Relaxed structures from a DFT study of interstitial Ti in Si3N4 (P31c)

They can include metastable forms and reference structures, such as a clean host or a free molecule. Learned potentials proposed many of the starting structures, and made any amorphous part.

A periodic cell (N96Si72Ti, charge -2), relaxed in r2SCAN:
169
Lattice="0 13.4278 0 11.6288 6.7139 0 -3.8763 6.7139 -11.2395" pbc="T T T"
Si -0.213 19.61 -11.231
N -2.678 8.876 -11.05
N 1.26 11.318 -11.028
N -2.441 13.416 -11.011
N 5.305 13.411 -11.026
N 1.221 15.582 -11.029
N -2.612 18.046 -11.035
N 5.13 18.039 -11.025
N 1.433 20.129 -11.032
N 5.078 22.306 -11.005
N 2.714 9.341 -9.715
N -1.699 11.119 -9.72
N 2.855 13.135 -9.714
N -1.15 16.067 -9.707
N 6.618 16.084 -9.721
N 2.206 17.838 -9.718
N -1.014 19.841 -9.691
N 6.753 19.82 -9.7
N 6.067 24.553 -9.719
Si 1.324 12.315 -9.609
Si -1.626 12.857 -9.595
Si 6.131 12.856 -9.601
N 0.008 13.44 -9.594
N 7.758 13.44 -9.62
Si 0.322 15.145 -9.606
Si 8.077 15.14 -9.615
Si -2.55 19.033 -9.605
Si 5.206 19.03 -9.603
Si 2.256 19.577 -9.61
N 3.888 20.151 -9.605
Si 4.188 21.855 -9.603
N 3.895 15.675 -8.76
N 0.008 8.942 -8.726
N 7.756 22.389 -8.749
Si -0.219 7.243 -8.36
Si 1.573 9.609 -8.438
Si -1.343 9.981 -8.442
Si 3.671 13.99 -8.44
Si -2.301 16.334 -8.427
Si 5.469 16.332 -8.431
Si 2.548 16.713 -8.44
Si 7.543 20.702 -8.432
Si 6.395 23.422 -8.446
N -2.601 8.806 -8.254
N 1.206 11.301 -8.227
N -2.44 13.469 -8.208
N 5.31 13.465 -8.22
N 1.263 15.554 -8.225
N -2.692 18.014 -8.233
N 5.099 18.015 -8.221
N 1.442 20.17 -8.228
N 5.121 22.261 -8.221
N 2.214 9.045 -6.923
N -1.169 10.841 -6.928
N 6.548 10.825 -6.927
N 2.851 13.735 -6.918
N -1.672 15.768 -6.895
N 6.07 15.754 -6.907
N 2.747 17.517 -6.902
N 6.738 20.486 -6.898
N -1.008 7 -6.83
Si 2.266 7.305 -6.812
Si 0.308 11.735 -6.802
Si 8.031 11.734 -6.807
N 0.007 13.441 -6.79
N 7.751 13.438 -6.809
Si -1.619 14.037 -6.784
Si 6.13 14.024 -6.779
Si 9.098 14.543 -6.802
Si 1.327 14.554 -6.805
Si 4.222 18.438 -6.782
N 3.899 20.137 -6.807
Si 5.194 21.272 -6.798
N 7.746 17.971 -5.953
N 3.853 11.192 -5.946
N 0.035 17.913 -5.875
Si 9.301 17.291 -5.65
Si 2.515 10.148 -5.622
Si 5.423 10.538 -5.636
Si 3.646 12.878 -5.633
N 8.826 15.666 -5.553
Si 6.473 16.836 -5.587
Si -1.37 16.94 -5.613
Si 1.587 17.246 -5.638
Si 7.531 19.633 -5.617
N 1.459 6.773 -5.434
N 5.069 8.851 -5.415
N 1.237 11.316 -5.416
N 8.907 11.269 -5.44
N 5.277 13.403 -5.417
N 1.24 15.552 -5.413
N 5.15 18.013 -5.402
N 9.183 20.156 -5.396
Si -0.254 6.221 -5.296
N 9.946 13.911 -4.157
N -1.138 2.66 -4.062
N 2.715 9.339 -4.085
N 5.998 11.093 -4.094
N 2.84 13.125 -4.095
N 6.669 15.994 -4.095
N 2.191 17.829 -4.084
N 9.957 17.829 -4.107
N 6.721 19.862 -4.088
Si 2.193 6.182 -3.999
N 3.877 6.709 -3.986
Si 4.181 8.406 -3.985
Si 1.313 12.296 -3.984
Si 9.202 12.323 -4.036
Si 6.093 12.831 -3.981
N 7.681 13.319 -3.963
N 0.006 13.437 -3.978
Si 8.333 14.936 -4.023
Si 0.336 15.137 -4
Si 5.192 19.019 -3.991
Si 10.006 19.556 -3.984
Ti -0.015 4.66 -3.279
N 0.002 8.907 -3.088
N 7.748 8.964 -3.125
N 3.917 15.653 -3.138
Si -0.346 7.099 -2.93
Si 5.527 16.299 -2.857
Si 7.533 7.275 -2.814
Si 1.544 9.567 -2.806
Si 9.312 9.608 -2.794
Si 6.384 9.994 -2.825
Si 3.662 13.973 -2.815
Si 2.597 16.696 -2.822
Si 10.288 16.679 -2.806
N 5.123 8.823 -2.597
N 1.209 11.282 -2.603
N 9.053 11.298 -2.57
N 5.273 13.418 -2.58
N 1.256 15.582 -2.603
N 5.106 17.994 -2.609
N 9.18 20.174 -2.601
N 1.472 6.707 -2.544
N 8.925 15.664 -2.526
N 2.752 4.087 -1.284
N 6.741 7.035 -1.277
N 2.218 9.032 -1.273
N 9.937 9.019 -1.269
N 6.613 10.826 -1.299
N 2.845 13.749 -1.278
N 6.058 15.74 -1.28
N 10.478 17.55 -1.281
Si 4.222 5.016 -1.185
Si 2.266 7.294 -1.163
Si 10.004 7.289 -1.173
Si 5.204 7.842 -1.169
Si 0.325 11.73 -1.181
Si 8.098 11.757 -1.191
N 0.01 13.438 -1.179
N 7.763 13.45 -1.164
N 10.589 13.811 -1.231
Si 6.131 14.007 -1.19
Si 1.319 14.565 -1.18
Si 9.072 14.602 -1.173
N 3.908 6.714 -1.143
N 0.009 4.507 -0.424
N 3.89 11.207 -0.313
N 7.752 17.917 -0.316
Si 1.584 3.845 -0.026
Si 7.538 6.17 -0.005
Si 2.54 10.167 -0.01
Si 10.284 10.175 -0.019
Si 5.468 10.558 -0.016
Si 11.407 12.933 -0.027
Si 6.41 16.864 -0.014
Si 9.327 17.265 -0.016

A periodic cell (N96Si72Ti, charge -4, atomic moments summing to 1.4 μB), relaxed in r2SCAN:
169
Lattice="0 13.4278 0 11.6288 6.7139 0 -3.8763 6.7139 -11.2395" pbc="T T T"
Si 3.657 12.88 -11.236
Si 7.523 19.595 -11.231
Si 2.508 23.589 -11.207
Si 5.448 23.961 -11.224
N -2.708 8.858 -11.057
N 5.112 18.055 -11.06
N 1.232 11.332 -11.01
N -2.459 13.408 -11.018
N 5.298 13.399 -11.023
N 1.198 15.578 -11.027
N -2.633 18.048 -11.044
N 1.403 20.122 -11.036
N 5.104 22.278 -10.948
N 2.707 9.352 -9.672
N -1.702 11.104 -9.726
N 2.848 13.132 -9.715
N 7.743 13.43 -9.683
N -1.176 16.025 -9.746
N 6.539 16.052 -9.731
N 2.148 17.859 -9.722
N -1.025 19.843 -9.707
N 6.718 19.834 -9.707
N 6.049 24.546 -9.682
Si 1.332 12.315 -9.588
Si -1.632 12.825 -9.589
Si 6.113 12.868 -9.552
N -0.001 13.425 -9.587
Si 0.303 15.129 -9.603
Si 8.029 15.135 -9.616
Si -2.569 19.035 -9.599
Si 5.167 19.049 -9.637
Si 2.239 19.589 -9.621
N 3.862 20.17 -9.617
Si 4.177 21.859 -9.564
N 3.774 15.676 -8.951
N 7.733 22.358 -8.768
N -0.025 8.976 -8.697
Si 3.69 14.011 -8.453
Si -2.318 16.285 -8.462
Si 5.316 16.341 -8.497
Si 2.499 16.714 -8.466
Si -0.23 7.272 -8.395
Si 1.55 9.614 -8.404
Si -1.412 9.997 -8.377
Si 7.52 20.679 -8.419
Si 6.391 23.399 -8.424
N -2.678 8.83 -8.267
N -2.656 17.954 -8.264
N 5.012 18.041 -8.293
N 1.268 11.315 -8.203
N -2.458 13.47 -8.231
N 5.309 13.509 -8.202
N 1.205 15.577 -8.209
N 1.456 20.209 -8.248
N 5.114 22.242 -8.18
N -1.203 11.067 -7.029
N 7.73 13.301 -7.012
N -0.894 6.915 -6.891
N 2.187 9.024 -6.881
N 6.614 10.728 -6.882
N 2.865 13.765 -6.923
N -1.701 15.726 -6.924
N 5.533 15.856 -6.926
N 2.737 17.504 -6.915
N 6.736 20.425 -6.884
Si 2.264 7.28 -6.803
Si 8.072 11.705 -6.841
Si 0.309 11.78 -6.828
N 0.024 13.482 -6.783
Si -1.632 13.989 -6.79
Si 1.341 14.572 -6.795
Si 4.238 18.407 -6.785
N 3.887 20.126 -6.786
Si 5.205 21.239 -6.765
Si 6.226 14.212 -6.668
Si 8.82 14.703 -6.645
N 0.052 17.785 -5.956
N 3.874 11.198 -5.941
N 7.821 17.85 -5.925
N 7.404 15.243 -5.824
Si -0.156 6.018 -5.68
Si 2.516 10.177 -5.628
Si 5.448 10.538 -5.625
Si 3.69 12.908 -5.64
Si 6.482 16.716 -5.624
Si -1.358 16.839 -5.642
Si 9.46 17.118 -5.604
Si 1.635 17.209 -5.619
Si 7.561 19.502 -5.616
N 1.456 6.648 -5.411
N 5.067 8.847 -5.392
N 1.241 11.343 -5.428
N 9.025 11.302 -5.442
N 5.305 13.413 -5.386
N 1.28 15.539 -5.378
N 5.181 18.061 -5.414
N 9.169 20.169 -5.394
Ti -1.039 8.343 -5.172
Si 8.179 15.152 -4.187
N -1.155 2.612 -4.099
N -0.928 6.285 -4.079
N 2.687 9.337 -4.092
N 6.032 11.109 -4.086
N 2.851 13.131 -4.099
N 2.207 17.821 -4.082
N 6.742 19.834 -4.08
Si 2.267 6.125 -3.973
N 3.885 6.72 -3.958
Si 4.173 8.418 -3.975
Si 1.309 12.323 -3.998
Si 9.061 12.338 -4.033
Si 6.132 12.864 -3.973
N 0.013 13.464 -3.982
Si 0.334 15.144 -3.984
N 9.975 17.931 -4.03
Si 5.217 19.003 -3.991
Si 10.002 19.61 -3.978
N 7.74 13.385 -3.891
N 6.635 16.218 -3.907
N -0.073 8.932 -3.146
N 7.741 8.965 -3.127
N 3.886 15.68 -3.077
Si -0.236 7.217 -2.777
Si 7.531 7.273 -2.819
Si 1.517 9.611 -2.833
Si 9.321 9.613 -2.824
Si 6.39 9.998 -2.822
Si 3.661 13.988 -2.816
Si 5.472 16.369 -2.757
Si 2.544 16.707 -2.794
Si 10.13 16.709 -2.823
N 1.429 6.742 -2.589
N 5.107 8.838 -2.588
N 1.196 11.298 -2.612
N 8.966 11.294 -2.624
N 5.28 13.435 -2.574
N 1.246 15.565 -2.594
N 5.029 18.05 -2.563
N 9.174 20.216 -2.589
N 8.88 15.614 -2.443
N 2.695 4.118 -1.268
N 6.723 7.03 -1.278
N 2.136 9.04 -1.294
N 9.933 9.043 -1.286
N 6.587 10.815 -1.289
N 2.83 13.733 -1.286
N 10.58 13.733 -1.257
N 10.462 17.519 -1.261
Si 2.232 7.309 -1.159
Si 9.989 7.306 -1.161
Si 5.193 7.845 -1.167
Si 0.288 11.73 -1.186
Si 8.063 11.751 -1.212
N -0.012 13.435 -1.203
Si 6.11 14.025 -1.175
Si 1.301 14.553 -1.184
N 5.995 15.751 -1.2
Si 4.165 5.038 -1.149
N 3.861 6.744 -1.14
N 7.734 13.438 -1.13
Si 9.034 14.588 -1.139
N -0.015 4.486 -0.319
N 3.861 11.193 -0.332
N 7.742 17.901 -0.288
Si 1.551 3.822 0.001
Si 2.504 10.168 -0.02
Si 10.257 10.168 -0.008
Si 5.438 10.555 -0.013
Si 3.638 12.887 -0.002

A periodic cell (N96Si72Ti, charge -3, atomic moments summing to 0.8 μB), relaxed in r2SCAN:
169
Lattice="0 13.4278 0 11.6288 6.7139 0 -3.8763 6.7139 -11.2395" pbc="T T T"
Si -2.323 10.546 -11.228
Si 3.656 12.89 -11.231
Si 7.522 19.605 -11.231
Si 2.509 23.601 -11.208
Si 5.447 23.974 -11.221
N -2.705 8.866 -11.051
N 5.115 18.065 -11.057
N 1.231 11.34 -11.006
N -2.46 13.416 -11.017
N 5.299 13.406 -11.02
N 1.199 15.584 -11.026
N -2.635 18.049 -11.042
N 1.407 20.125 -11.038
N 5.098 22.288 -10.968
N 2.712 9.363 -9.673
N -1.697 11.116 -9.704
N 2.849 13.131 -9.706
N 7.744 13.434 -9.676
N -1.176 16.031 -9.746
N 6.537 16.058 -9.73
N 2.148 17.86 -9.721
N -1.024 19.841 -9.718
N 6.718 19.845 -9.705
N 6.053 24.552 -9.682
Si 1.328 12.322 -9.583
Si -1.631 12.841 -9.593
Si 6.113 12.874 -9.55
N -0.002 13.434 -9.587
Si 0.304 15.136 -9.605
Si 8.023 15.139 -9.62
Si -2.568 19.038 -9.601
Si 5.169 19.057 -9.633
Si 2.244 19.589 -9.623
N 3.864 20.178 -9.621
Si 4.18 21.867 -9.574
N 3.772 15.68 -8.94
N 7.741 22.36 -8.762
N -0.019 8.969 -8.726
Si -2.312 16.294 -8.459
Si 5.313 16.348 -8.497
Si 2.494 16.717 -8.462
Si -0.221 7.268 -8.423
Si 1.55 9.617 -8.413
Si -1.401 9.98 -8.391
Si 3.691 14.014 -8.447
Si 7.524 20.681 -8.416
Si 6.397 23.405 -8.425
N -2.68 8.839 -8.273
N -2.649 17.963 -8.26
N 5.01 18.049 -8.288
N 1.246 11.313 -8.2
N -2.455 13.449 -8.214
N 5.314 13.515 -8.195
N 1.2 15.577 -8.207
N 1.455 20.206 -8.248
N 5.115 22.25 -8.188
N 7.75 13.316 -6.995
N -0.903 6.949 -6.911
N 2.165 9.035 -6.874
N 6.62 10.741 -6.885
N -1.132 10.879 -6.915
N 2.859 13.766 -6.919
N -1.694 15.733 -6.919
N 5.542 15.858 -6.926
N 2.727 17.515 -6.913
N 6.729 20.441 -6.883
Si 2.256 7.29 -6.804
Si 8.077 11.711 -6.839
Si 0.321 11.759 -6.801
N 0.009 13.458 -6.784
Si -1.636 14.002 -6.784
Si 1.329 14.567 -6.798
Si 4.228 18.417 -6.785
N 3.878 20.138 -6.784
Si 5.196 21.253 -6.769
Si 6.232 14.219 -6.669
Si 8.829 14.717 -6.669
N 3.883 11.211 -5.942
N 0.04 17.815 -5.933
N 7.783 17.882 -5.935
N 7.425 15.263 -5.823
Si -0.181 6.05 -5.684
Si 2.535 10.184 -5.622
Si 5.457 10.55 -5.625
Si 3.695 12.919 -5.639
Si 6.456 16.725 -5.627
Si -1.358 16.847 -5.634
Si 1.625 17.218 -5.618
Si 9.346 17.154 -5.56
Si 7.543 19.539 -5.611
N 1.429 6.685 -5.406
N 5.065 8.86 -5.395
N 1.251 11.336 -5.406
N 9.025 11.311 -5.435
N 5.311 13.428 -5.386
N 1.259 15.546 -5.388
N 5.166 18.064 -5.41
N 9.166 20.168 -5.391
Ti -0.976 8.467 -5.301
Si 8.159 15.186 -4.175
N -1.157 2.616 -4.096
N -0.988 6.405 -4.117
N 2.697 9.347 -4.087
N 6.046 11.125 -4.088
N 2.858 13.143 -4.099
N 2.197 17.834 -4.082
N 6.731 19.848 -4.077
Si 2.256 6.14 -3.978
N 3.875 6.73 -3.961
Si 4.178 8.425 -3.974
Si 1.321 12.334 -3.987
Si 9.052 12.339 -4.024
Si 6.143 12.881 -3.978
N 0.016 13.466 -3.981
Si 0.332 15.15 -3.981
N 9.962 17.933 -4.037
Si 5.205 19.012 -3.989
Si 10.004 19.622 -3.971
N 7.757 13.415 -3.917
N 6.629 16.23 -3.91
N -0.065 8.96 -3.181
N 7.743 8.973 -3.125
N 3.886 15.694 -3.078
Si -0.239 7.25 -2.786
Si 7.527 7.282 -2.812
Si 1.528 9.627 -2.832
Si 9.322 9.619 -2.821
Si 6.391 10.007 -2.821
Si 3.667 14.001 -2.816
Si 5.467 16.382 -2.751
Si 2.541 16.721 -2.791
Si 10.15 16.724 -2.816
N 1.416 6.752 -2.594
N 5.11 8.846 -2.589
N 1.199 11.31 -2.605
N 8.978 11.306 -2.62
N 5.291 13.452 -2.582
N 1.247 15.574 -2.594
N 5.028 18.061 -2.56
N 9.172 20.221 -2.586
N 8.912 15.594 -2.487
N 2.693 4.128 -1.26
N 6.721 7.038 -1.273
N 2.131 9.046 -1.295
N 9.933 9.05 -1.284
N 6.591 10.824 -1.29
N 2.833 13.743 -1.29
N 10.589 13.752 -1.263
N 10.464 17.522 -1.262
Si 2.228 7.315 -1.162
Si 9.991 7.314 -1.157
Si 5.192 7.853 -1.166
Si 0.291 11.739 -1.181
Si 8.065 11.757 -1.207
N -0.01 13.443 -1.199
Si 6.113 14.033 -1.175
Si 1.304 14.563 -1.182
N 6.004 15.76 -1.202
Si 4.164 5.048 -1.144
N 3.857 6.753 -1.143
N 7.737 13.445 -1.141
Si 9.037 14.59 -1.15
N -0.012 4.495 -0.311
N 3.863 11.196 -0.339
N 7.743 17.912 -0.291
Si 2.506 10.172 -0.019
Si 10.259 10.176 -0.006
Si 5.44 10.56 -0.015
Si 3.642 12.889 -0.013

A periodic cell (N96Si72Ti, charge -1, atomic moments summing to 0.8 μB), relaxed in r2SCAN:
169
Lattice="0 13.4278 0 11.6288 6.7139 0 -3.8763 6.7139 -11.2395" pbc="T T T"
Si -1.406 16.854 -11.217
Si 1.47 17.225 -11.17
Si -0.264 19.598 -11.228
Si 2.508 23.584 -11.229
Si 5.431 23.968 -11.235
N -2.685 8.851 -11.021
N 1.233 11.316 -11.009
N -2.469 13.386 -11.017
N 5.283 13.376 -11.012
N 1.147 15.538 -10.998
N -2.68 18.018 -11.01
N 5.106 18.056 -11.024
N 1.376 20.128 -11.003
N 5.071 22.281 -11.01
N 2.696 9.328 -9.701
N -1.73 11.101 -9.697
N 2.833 13.12 -9.705
N -1.202 16.026 -9.693
N 6.593 16.09 -9.69
N 2.117 17.826 -9.656
N -1.068 19.849 -9.697
N 6.722 19.815 -9.697
N 6.043 24.534 -9.701
Si 1.305 12.304 -9.586
Si -1.655 12.835 -9.581
Si 6.102 12.841 -9.593
N -0.027 13.406 -9.577
N 7.726 13.436 -9.599
Si 0.272 15.107 -9.58
Si 8.044 15.136 -9.593
Si -2.596 19.021 -9.596
Si 5.177 19.021 -9.586
Si 2.21 19.558 -9.584
N 3.847 20.132 -9.571
Si 4.168 21.835 -9.594
N -0.016 8.95 -8.728
N 3.861 15.668 -8.733
N 7.723 22.37 -8.735
Si -0.246 7.262 -8.417
Si 1.558 9.6 -8.419
Si -1.371 9.979 -8.418
Si 3.649 13.973 -8.434
Si -2.338 16.316 -8.416
Si 5.436 16.325 -8.419
Si 2.502 16.692 -8.412
Si 7.52 20.684 -8.415
Si 6.37 23.405 -8.428
N -2.64 8.812 -8.205
N 1.195 11.287 -8.203
N -2.467 13.444 -8.198
N 5.29 13.457 -8.211
N 1.226 15.525 -8.205
N -2.707 18.004 -8.224
N 5.064 18.008 -8.201
N 1.398 20.164 -8.197
N 5.101 22.236 -8.211
N -1.037 6.997 -6.881
N 2.182 9.022 -6.893
N -1.173 10.805 -6.892
N 6.543 10.814 -6.916
N 2.85 13.705 -6.907
N -1.697 15.747 -6.905
N 6.047 15.748 -6.887
N 2.704 17.516 -6.88
N 6.713 20.437 -6.887
Si 2.242 7.294 -6.787
Si 0.304 11.716 -6.773
Si 8.017 11.724 -6.804
N -0.003 13.42 -6.773
N 7.73 13.43 -6.803
Si -1.633 14.017 -6.774
Si 6.108 14.012 -6.781
Si 1.328 14.523 -6.794
Si 9.055 14.532 -6.775
Si 4.18 18.437 -6.772
N 3.866 20.135 -6.773
Si 5.183 21.259 -6.777
N 3.862 11.182 -5.943
N 7.742 17.899 -5.924
N -0.007 17.882 -5.75
Si -0.221 6.181 -5.581
Si 2.532 10.139 -5.611
Si 5.436 10.538 -5.606
Si 3.665 12.866 -5.62
Si -1.421 16.843 -5.559
Si 6.395 16.864 -5.603
Si 1.593 17.21 -5.589
Si 9.313 17.245 -5.611
Si 7.53 19.589 -5.604
N 1.427 6.702 -5.398
N 5.072 8.851 -5.408
N 1.239 11.281 -5.394
N 8.927 11.28 -5.449
N 5.296 13.412 -5.394
N 1.301 15.518 -5.401
N 8.962 15.557 -5.402
N 5.114 18.029 -5.386
N 9.178 20.101 -5.401
N -1.146 15.844 -4.175
N -1.02 6.438 -4.053
N 2.732 9.331 -4.066
N 6.016 11.121 -4.093
N 2.852 13.103 -4.086
N 6.599 16.035 -4.079
N 2.216 17.828 -4.06
N 9.934 17.818 -4.086
N 6.73 19.84 -4.076
Si 2.255 6.157 -3.981
N 3.883 6.736 -3.956
Si 1.333 12.265 -3.97
Si 6.167 12.841 -3.977
N 0.026 13.366 -3.968
N 7.795 13.399 -3.991
Si 0.343 15.052 -4.033
Si 8.072 15.077 -3.982
Si 5.2 19.036 -3.965
Si 9.998 19.557 -3.964
Si 4.243 8.445 -3.938
Si 9.127 12.092 -3.902
Ti -0.135 4.376 -3.275
N 0.005 8.98 -3.106
N 7.852 8.957 -3.121
N 3.878 15.646 -3.12
Si -0.243 7.316 -2.792
Si 7.559 7.308 -2.811
Si 1.585 9.61 -2.796
Si 9.455 9.821 -2.774
Si 6.597 10.102 -2.776
Si 3.666 13.952 -2.812
Si 5.451 16.314 -2.811
Si 2.556 16.687 -2.789
Si 10.258 16.705 -2.804
N 1.386 6.692 -2.575
N 5.21 8.86 -2.595
N 1.226 11.287 -2.565
N 8.305 11.27 -2.607
N 5.305 13.446 -2.587
N 8.992 15.535 -2.59
N 1.2 15.589 -2.599
N 5.076 18.002 -2.591
N 9.169 20.106 -2.574
N 2.729 4.084 -1.258
N 6.727 7.026 -1.274
N 2.167 9.008 -1.264
N 2.823 13.742 -1.286
N 10.575 13.744 -1.266
N 6.027 15.755 -1.264
N 10.453 17.521 -1.274
Si 4.196 5.022 -1.162
N 3.877 6.721 -1.167
Si 2.243 7.276 -1.155
Si 9.963 7.29 -1.165
Si 5.208 7.866 -1.185
N 9.873 8.993 -1.209
Si 0.293 11.731 -1.167
N -0.02 13.43 -1.167
Si 1.282 14.558 -1.173
Si 9.033 14.553 -1.158
N 6.467 10.796 -1.143
Si 7.889 11.752 -1.062
N 7.697 13.473 -1.082
Si 6.08 14.026 -1.148
N -0.016 4.473 -0.394
N 3.801 11.191 -0.263
N 7.732 17.897 -0.306
Si 1.56 3.819 0
Si 7.516 6.162 -0.004
Si 10.237 10.149 -0.015
Si 11.386 12.875 -0.002

A periodic cell (N96Si72Ti, charge +1, atomic moments summing to 2.3 μB), relaxed in r2SCAN:
169
Lattice="0 13.4278 0 11.6288 6.7139 0 -3.8763 6.7139 -11.2395" pbc="T T T"
Si -2.292 10.531 -11.23
Si 6.389 16.859 -11.23
Si 7.529 19.605 -11.23
N -2.675 8.853 -11.024
N 1.252 11.317 -11.021
N -2.454 13.398 -11.025
N 5.298 13.398 -11.021
N 1.207 15.565 -11.027
N -2.629 18.027 -11.027
N 5.128 18.031 -11.024
N 1.421 20.118 -11.027
N 5.077 22.281 -11.021
N 2.714 9.332 -9.709
N -1.708 11.114 -9.703
N 2.849 13.124 -9.71
N -1.162 16.043 -9.713
N 6.602 16.062 -9.703
N 2.191 17.827 -9.713
N -1.03 19.839 -9.713
N 6.733 19.82 -9.703
N 6.065 24.539 -9.71
Si 1.319 12.308 -9.596
Si -1.63 12.849 -9.594
Si 6.123 12.844 -9.596
N -0.002 13.427 -9.598
N 7.753 13.428 -9.598
Si 0.313 15.13 -9.602
Si 8.066 15.127 -9.593
Si -2.559 19.018 -9.602
Si 5.191 19.019 -9.594
Si 2.244 19.562 -9.602
N 3.876 20.14 -9.598
Si 4.186 21.844 -9.596
N -0.004 8.956 -8.747
N 3.882 15.666 -8.747
N 7.751 22.374 -8.747
Si -0.222 7.269 -8.438
Si 1.569 9.608 -8.436
Si -1.355 9.986 -8.425
Si 3.66 13.978 -8.436
Si -2.308 16.315 -8.438
Si 5.449 16.321 -8.425
Si 2.529 16.699 -8.438
Si 7.534 20.689 -8.425
Si 6.4 23.41 -8.436
N -2.634 8.828 -8.21
N 1.203 11.293 -8.214
N -2.453 13.446 -8.211
N 5.303 13.453 -8.214
N 1.247 15.542 -8.217
N -2.668 18.004 -8.217
N 5.086 18.008 -8.21
N 1.421 20.164 -8.217
N 5.123 22.25 -8.215
N -1.03 7.025 -6.901
N 2.187 9.031 -6.905
N -1.162 10.808 -6.897
N 6.59 10.806 -6.905
N 2.851 13.731 -6.905
N -1.693 15.737 -6.901
N 6.065 15.744 -6.896
N 2.722 17.52 -6.901
N 6.726 20.445 -6.897
Si 2.251 7.301 -6.803
Si 0.312 11.723 -6.788
Si 8.057 11.727 -6.802
N 0.001 13.425 -6.786
N 7.75 13.427 -6.786
Si -1.628 14.003 -6.79
Si 6.12 14.009 -6.788
Si 1.321 14.541 -6.803
Si 9.065 14.549 -6.789
Si 4.191 18.444 -6.79
N 3.877 20.144 -6.786
Si 5.196 21.264 -6.788
N 0 17.903 -5.988
N 3.876 11.189 -5.928
N 7.752 17.903 -5.927
Si -0.211 6.162 -5.649
Si 2.525 10.154 -5.627
Si 5.449 10.537 -5.627
Si 3.655 12.878 -5.627
Si -1.355 16.878 -5.648
Si 6.399 16.869 -5.62
Si 1.566 17.243 -5.649
Si 9.325 17.249 -5.62
Si 7.533 19.592 -5.62
N 1.423 6.699 -5.413
N 5.085 8.85 -5.403
N 1.245 11.312 -5.403
N 8.992 11.311 -5.413
N 5.297 13.406 -5.403
N 1.213 15.559 -5.413
N 8.968 15.558 -5.399
N 5.113 18.023 -5.399
N 9.176 20.129 -5.4
N -1.127 2.677 -4.069
N -0.994 6.35 -4.069
N 2.713 9.327 -4.094
N 6.071 11.113 -4.094
N 2.845 13.128 -4.094
N 6.595 16.046 -4.088
N 2.122 17.827 -4.07
N 9.94 17.83 -4.089
N 6.723 19.834 -4.089
Si 2.248 6.154 -3.997
N 3.873 6.713 -3.977
Si 4.19 8.417 -3.982
Si 1.318 12.304 -3.983
Si 9.051 12.297 -3.997
Si 6.12 12.847 -3.983
N 0 13.43 -3.977
N 7.754 13.426 -3.977
Si 0.33 15.117 -3.997
Si 8.066 15.13 -3.98
Si 5.194 19.018 -3.98
Si 9.997 19.561 -3.98
N 7.742 8.95 -3.132
N 0.004 8.961 -3.132
N 3.882 15.657 -3.132
Ti 0.004 4.474 -2.909
Si -0.234 7.296 -2.798
Si 7.526 7.258 -2.812
Si 1.579 9.614 -2.815
Si 9.303 9.577 -2.798
Si 6.389 9.988 -2.815
Si 3.66 13.967 -2.816
Si 5.456 16.317 -2.812
Si 2.559 16.695 -2.798
Si 10.275 16.708 -2.812
N 1.4 6.693 -2.581
N 5.118 8.828 -2.595
N 1.21 11.295 -2.596
N 9.006 11.293 -2.581
N 5.3 13.446 -2.596
N 9.007 15.534 -2.598
N 1.22 15.582 -2.581
N 5.073 18.002 -2.598
N 9.177 20.174 -2.599
N 2.735 4.086 -1.264
N 6.723 7.018 -1.281
N 2.182 9.022 -1.285
N 9.923 9.015 -1.264
N 6.599 10.806 -1.285
N 2.846 13.74 -1.286
N 10.598 13.753 -1.264
N 6.064 15.741 -1.28
N 10.469 17.523 -1.28
Si 4.203 5.017 -1.163
N 3.876 6.714 -1.168
Si 2.25 7.291 -1.164
Si 9.996 7.278 -1.163
Si 5.193 7.838 -1.169
Si 0.315 11.724 -1.17
Si 8.064 11.73 -1.163
N 0 13.427 -1.168
N 7.751 13.428 -1.167
Si 6.119 14.006 -1.17
Si 1.314 14.547 -1.164
Si 9.058 14.558 -1.163
N -0.001 4.475 -0.386
N 3.876 11.19 -0.323
N 7.752 17.903 -0.317
Si 7.529 6.161 -0.001
Si 2.526 10.153 -0.005
Si 5.448 10.539 -0.005
Si 3.653 12.877 -0.005
Si 6.404 16.867 0
Si 9.324 17.253 0
